Tetragonal SrPdTe from first principles

The starting structure is a calculated one from the Alexandria database (agm003148262).

Method
Structure relaxed by r2SCAN in the program VASP. Also run on that structure: the hybrid HSE06 (VASP). Relaxed separately: PBEsol (VASP) and the machine-learned potential PET-OMAD-S.

Computing times, on virtual CPUs of a shared Intel Xeon server
Method | k-points | One run
r2SCAN (VASP) | 6×6×6 | not given
r2SCAN (GPAW) | 6×6×6 | 9 min on 8 CPUs
PBEsol (VASP) | 6×6×6 | not given
rSCAN (VASP) | 6×6×6 | not given
SOGGA11-X (VASP) | 3×3×3 | not given
HSE06 (VASP) | 3×3×3 | not given
PET-OMAD-S | n/a | under 1 s on 1 CPU
One run is the wall time to compute the 6-atom cell from scratch, at fixed geometry with those k-points, plus any analysis of its bands, orbitals and charges, which differs between methods.

Spin-orbit coupling is left out of the properties listed below, though the crystal holds Te.

Structure
The crystal is tetragonal (I41md). Its primitive cell in extended XYZ format, in Å:
6
Lattice="0 -4.4879 0 -4.4879 0 0 2.2439 -2.2439 -8.1247" pbc="T T T"
Sr 0 -4.488 -0.002
Sr -2.244 -4.488 -4.065
Pd -2.244 -2.244 -1.274
Pd 0 -2.244 -5.336
Te 0 -4.488 -6.746
Te 0 -2.244 -2.684

Properties
Property | r2SCAN | HSE06 | PBEsol | PET-OMAD-S
Band gap (eV) | 0.24 | 0.64 | 0.00 | n/a
Formation energy (eV/atom) | −1.266 | n/a | −1.121 | −1.117
Volume per atom (Å³) | 27.27 | n/a | 26.35 | 26.47
Bulk modulus (GPa) | n/a | n/a | 63 | 60
Shear modulus (GPa) | n/a | n/a | 23 | 23
Debye temperature from elasticity (K) | n/a | n/a | 208 | 205
Highest TO phonon at Γ (cm⁻¹) | 169 | n/a | 183 | 194

SOGGA11-X typically makes a semiconductor's gap 1.6 eV too wide. The hybrid SOGGA11-X in the program VASP disagrees on the band gap, giving 2.27 eV.

Stability
At 0 K, r2SCAN finds no imaginary vibration at the zone centre.